Crystal record: LaCrO2S (P4/mmm)

This crystal was derived from LaTiO2S (P4/mmm; itself made from LaTiO3 by substitution) by replacing Ti by Cr.

How was it computed?
The geometry is from PBE (Quantum ESPRESSO, 40 Ry cutoff) under symmetry constraints. Single-point runs followed with r2SCAN (VASP). Values from the machine-learned potential PET-OMat-S follow a separate relaxation.

Computing times, on virtual CPUs of a shared server
Method | k-points | One run
PBE (Quantum ESPRESSO) | 10×10×8 | 1.7 min on 4 CPUs
r2SCAN (VASP) | 10×10×8 | not given
PET-OMat-S | n/a | under 1 s on 1 CPU
One run is the wall time to compute the 5-atom cell from scratch, at fixed geometry with those k-points, plus any analysis of its bands, orbitals and charges, which differs between methods.

A machine-learned potential finds that this structure, once disturbed, distorts and gains at least 269 meV per atom. The density of states is a broadened average over interpolated bands, and can be 20% or more from the value at the Fermi level itself. The formation energy's elemental references include the S8 molecule. Bulk LaCrO2S was computed with parallel spins. At its relaxed geometry under PBE, one antiparallel start ends about 135 meV per magnetic atom lower, so the moment, gap and stability given are not the ground state's.

What does the calculation predict?
Formation energy (eV/atom): PBE gives −1.973
Spin moment per atom (μB): PBE gives 0.59, r2SCAN gives 0.60
Volume per atom (Å³): PBE gives 14.74, PET-OMat-S gives 15.14
Bulk modulus (GPa): PET-OMat-S gives 129
Density of states at E_F (states/eV per atom): PBE gives 0.36, r2SCAN gives 0.09

It has no band gap in PBE, and the states at the Fermi level are mainly Cr d.

What is known of its stability?
At 0 K, PET-OMat-S finds it unstable, with imaginary vibration at the zone centre (down to 192i cm⁻¹).

Where are the atoms?
The crystal is tetragonal, P4/mmm (No. 123), with a = 4.019 Å, c = 4.564 Å. Its sites are O 2e (0, 1/2, 1/2); S 1c (1/2, 1/2, 0); Cr 1d (1/2, 1/2, 1/2); La 1a (0, 0, 0).